Relaxed structures: Hf4Al3

In Hf4Al3, one Al atom in 12 was replaced by Zn, Ga or Cd. All runs used one cell of 28 atoms, in which the atoms and the lattice relaxed.

Hf4Al3 (Cmmm), relaxed in PBEsol (VASP):
{"group": "Cmmm", "cell": {"a": 5.312, "b": 9.197, "c": 5.347}, "sites": [["Al", "2b", 0, 0.5, 0], ["Al", "4e", 0.25, 0.25, 0], ["Hf", "4j", 0, 0.3329, 0.5], ["Hf", "4k", 0, 0, 0.2595]]}

Zn substituting for Al in Hf4Al3 (Cmmm), 1 in 12, relaxed in PBEsol (VASP):
{"group": "Fmmm", "cell": {"a": 10.616, "b": 10.673, "c": 18.341}, "sites": [["Al", "4a", 0, 0, 0], ["Al", "8d", 0.25, 0, 0.25], ["Al", "16n", 0.124, 0, 0.3767], ["Al", "16n", 0.1253, 0, 0.125], ["Hf", "16j", 0.25, 0.25, 0.1662], ["Hf", "16m", 0, 0.1295, 0.2504], ["Hf", "16m", 0, 0.2499, 0.4168], ["Hf", "16o", 0.25, 0.1295, 0], ["Zn", "4b", 0, 0, 0.5]]}

Ga substituting for Al in Hf4Al3 (Cmmm), 1 in 12, relaxed in PBEsol (VASP):
{"group": "Fmmm", "cell": {"a": 10.611, "b": 10.682, "c": 18.368}, "sites": [["Al", "4a", 0, 0, 0], ["Al", "8d", 0.25, 0, 0.25], ["Al", "16n", 0.1248, 0, 0.3752], ["Al", "16n", 0.1251, 0, 0.1249], ["Ga", "4b", 0, 0, 0.5], ["Hf", "16j", 0.25, 0.25, 0.166], ["Hf", "16m", 0, 0.1297, 0.2502], ["Hf", "16m", 0, 0.2497, 0.4164], ["Hf", "16o", 0.2497, 0.1297, 0.5]]}

Cd substituting for Al in Hf4Al3 (Cmmm), 1 in 12, relaxed in PBEsol (VASP):
{"group": "Fmmm", "cell": {"a": 10.661, "b": 10.697, "c": 18.426}, "sites": [["Al", "4a", 0, 0, 0], ["Al", "8d", 0.25, 0, 0.25], ["Al", "16n", 0.125, 0, 0.1253], ["Al", "16n", 0.1257, 0, 0.3744], ["Cd", "4b", 0, 0, 0.5], ["Hf", "16j", 0.25, 0.25, 0.1663], ["Hf", "16m", 0, 0.1296, 0.2503], ["Hf", "16m", 0, 0.2482, 0.0841], ["Hf", "16o", 0.2468, 0.1299, 0]]}
